Relaxed structures: Cd4SSeTe2

In Cd4SSeTe2, every Cd atom was replaced by Mg or Hg. Each began in the structure of Cd4SSeTe2, and the atoms and the lattice relaxed within its symmetry.

Cd4SSeTe2 (P3m1), relaxed in LDA (GPAW):
{"group": "P3m1", "cell": {"a": 4.332, "c": 14.185}, "sites": [["Cd", "1b", "1/3", "2/3", 0.5227], ["Cd", "1b", "1/3", "2/3", 0.9825], ["Cd", "1c", "2/3", "1/3", 0.2533], ["Cd", "1c", "2/3", "1/3", 0.7424], ["S", "1b", "1/3", "2/3", 0.6981], ["Se", "1c", "2/3", "1/3", 0.9264], ["Te", "1b", "1/3", "2/3", 0.1777], ["Te", "1c", "2/3", "1/3", 0.4469]]}

Cd4SSeTe2 (P3m1), relaxed in OFR2 (VASP):
{"group": "P3m1", "cell": {"a": 4.407, "c": 14.402}, "sites": [["Cd", "1b", "1/3", "2/3", 0.5228], ["Cd", "1b", "1/3", "2/3", 0.9821], ["Cd", "1c", "2/3", "1/3", 0.2529], ["Cd", "1c", "2/3", "1/3", 0.7425], ["S", "1b", "1/3", "2/3", 0.6986], ["Se", "1c", "2/3", "1/3", 0.9264], ["Te", "1b", "1/3", "2/3", 0.1775], ["Te", "1c", "2/3", "1/3", 0.4472]]}

Cd4SSeTe2 (P3m1), relaxed in HSE06 (our DFT code):
{"group": "P3m1", "cell": {"a": 4.448, "c": 14.534}, "sites": [["Cd", "1b", "1/3", "2/3", 0.5226], ["Cd", "1b", "1/3", "2/3", 0.9821], ["Cd", "1c", "2/3", "1/3", 0.2527], ["Cd", "1c", "2/3", "1/3", 0.7431], ["S", "1b", "1/3", "2/3", 0.6977], ["Se", "1c", "2/3", "1/3", 0.9266], ["Te", "1b", "1/3", "2/3", 0.1779], ["Te", "1c", "2/3", "1/3", 0.4474]]}

Cd4SSeTe2 (P3m1), relaxed in HSE12 (VASP):
{"group": "P3m1", "cell": {"a": 4.441, "c": 14.507}, "sites": [["Cd", "1b", "1/3", "2/3", 0.5224], ["Cd", "1b", "1/3", "2/3", 0.9822], ["Cd", "1c", "2/3", "1/3", 0.2526], ["Cd", "1c", "2/3", "1/3", 0.7432], ["S", "1b", "1/3", "2/3", 0.6978], ["Se", "1c", "2/3", "1/3", 0.9267], ["Te", "1b", "1/3", "2/3", 0.1779], ["Te", "1c", "2/3", "1/3", 0.4472]]}

Mg4SSeTe2 (P3m1), relaxed in r2SCAN (our DFT code):
{"group": "P3m1", "cell": {"a": 4.35, "c": 14.095}, "sites": [["Mg", "1b", "1/3", "2/3", 0.5275], ["Mg", "1b", "1/3", "2/3", 0.9765], ["Mg", "1c", "2/3", "1/3", 0.2518], ["Mg", "1c", "2/3", "1/3", 0.7424], ["S", "1b", "1/3", "2/3", 0.7006], ["Se", "1c", "2/3", "1/3", 0.925], ["Te", "1b", "1/3", "2/3", 0.1758], ["Te", "1c", "2/3", "1/3", 0.4506]]}

Mg4SSeTe2 (P3m1), relaxed in LDA (GPAW):
{"group": "P3m1", "cell": {"a": 4.288, "c": 13.854}, "sites": [["Mg", "1b", "1/3", "2/3", 0.5281], ["Mg", "1b", "1/3", "2/3", 0.9755], ["Mg", "1c", "2/3", "1/3", 0.2517], ["Mg", "1c", "2/3", "1/3", 0.7415], ["S", "1b", "1/3", "2/3", 0.7022], ["Se", "1c", "2/3", "1/3", 0.9251], ["Te", "1b", "1/3", "2/3", 0.1751], ["Te", "1c", "2/3", "1/3", 0.4508]]}

Mg4SSeTe2 (P3m1), relaxed in OFR2 (VASP):
{"group": "P3m1", "cell": {"a": 4.312, "c": 13.977}, "sites": [["Mg", "1b", "1/3", "2/3", 0.5281], ["Mg", "1b", "1/3", "2/3", 0.9761], ["Mg", "1c", "2/3", "1/3", 0.2516], ["Mg", "1c", "2/3", "1/3", 0.742], ["S", "1b", "1/3", "2/3", 0.7016], ["Se", "1c", "2/3", "1/3", 0.9249], ["Te", "1b", "1/3", "2/3", 0.1751], ["Te", "1c", "2/3", "1/3", 0.4504]]}

Mg4SSeTe2 (P3m1), relaxed in HSE06 (our DFT code):
{"group": "P3m1", "cell": {"a": 4.351, "c": 14.085}, "sites": [["Mg", "1b", "1/3", "2/3", 0.5275], ["Mg", "1b", "1/3", "2/3", 0.9764], ["Mg", "1c", "2/3", "1/3", 0.2517], ["Mg", "1c", "2/3", "1/3", 0.7421], ["S", "1b", "1/3", "2/3", 0.7006], ["Se", "1c", "2/3", "1/3", 0.925], ["Te", "1b", "1/3", "2/3", 0.1759], ["Te", "1c", "2/3", "1/3", 0.4508]]}

Mg4SSeTe2 (P3m1), relaxed in HSE12 (VASP):
{"group": "P3m1", "cell": {"a": 4.338, "c": 14.047}, "sites": [["Mg", "1b", "1/3", "2/3", 0.5276], ["Mg", "1b", "1/3", "2/3", 0.9763], ["Mg", "1c", "2/3", "1/3", 0.2517], ["Mg", "1c", "2/3", "1/3", 0.7423], ["S", "1b", "1/3", "2/3", 0.7007], ["Se", "1c", "2/3", "1/3", 0.925], ["Te", "1b", "1/3", "2/3", 0.1757], ["Te", "1c", "2/3", "1/3", 0.4507]]}

Hg4SSeTe2 (P3m1), relaxed in LDA (GPAW):
{"group": "P3m1", "cell": {"a": 4.374, "c": 14.334}, "sites": [["Hg", "1b", "1/3", "2/3", 0.5214], ["Hg", "1b", "1/3", "2/3", 0.9842], ["Hg", "1c", "2/3", "1/3", 0.254], ["Hg", "1c", "2/3", "1/3", 0.7415], ["S", "1b", "1/3", "2/3", 0.6973], ["Se", "1c", "2/3", "1/3", 0.9266], ["Te", "1b", "1/3", "2/3", 0.1787], ["Te", "1c", "2/3", "1/3", 0.4464]]}

Hg4SSeTe2 (P3m1), relaxed in OFR2 (VASP):
{"group": "P3m1", "cell": {"a": 4.438, "c": 14.54}, "sites": [["Hg", "1b", "1/3", "2/3", 0.5212], ["Hg", "1b", "1/3", "2/3", 0.9841], ["Hg", "1c", "2/3", "1/3", 0.2538], ["Hg", "1c", "2/3", "1/3", 0.7424], ["S", "1b", "1/3", "2/3", 0.6969], ["Se", "1c", "2/3", "1/3", 0.9268], ["Te", "1b", "1/3", "2/3", 0.1785], ["Te", "1c", "2/3", "1/3", 0.4462]]}

Hg4SSeTe2 (P3m1), held on the lattice of Cd4SSeTe2, relaxed in PBEsol (our DFT code):
{"group": "P3m1", "cell": {"a": 4.399, "c": 14.38}, "sites": [["Hg", "1b", "1/3", "2/3", 0.5224], ["Hg", "1b", "1/3", "2/3", 0.9831], ["Hg", "1c", "2/3", "1/3", 0.2539], ["Hg", "1c", "2/3", "1/3", 0.7411], ["S", "1b", "1/3", "2/3", 0.6981], ["Se", "1c", "2/3", "1/3", 0.9264], ["Te", "1b", "1/3", "2/3", 0.1782], ["Te", "1c", "2/3", "1/3", 0.4467]]}

Hg4SSeTe2 (P3m1), held on the lattice of Cd4SSeTe2, relaxed in LDA (GPAW):
{"group": "P3m1", "cell": {"a": 4.332, "c": 14.186}, "sites": [["Hg", "1b", "1/3", "2/3", 0.5221], ["Hg", "1b", "1/3", "2/3", 0.9837], ["Hg", "1c", "2/3", "1/3", 0.2541], ["Hg", "1c", "2/3", "1/3", 0.7408], ["S", "1b", "1/3", "2/3", 0.6983], ["Se", "1c", "2/3", "1/3", 0.9265], ["Te", "1b", "1/3", "2/3", 0.1782], ["Te", "1c", "2/3", "1/3", 0.4464]]}

Hg4SSeTe2 (P3m1), held on the lattice of Cd4SSeTe2, relaxed in OFR2 (VASP):
{"group": "P3m1", "cell": {"a": 4.408, "c": 14.402}, "sites": [["Hg", "1b", "1/3", "2/3", 0.5215], ["Hg", "1b", "1/3", "2/3", 0.9836], ["Hg", "1c", "2/3", "1/3", 0.2538], ["Hg", "1c", "2/3", "1/3", 0.7418], ["S", "1b", "1/3", "2/3", 0.6978], ["Se", "1c", "2/3", "1/3", 0.9268], ["Te", "1b", "1/3", "2/3", 0.1783], ["Te", "1c", "2/3", "1/3", 0.4464]]}
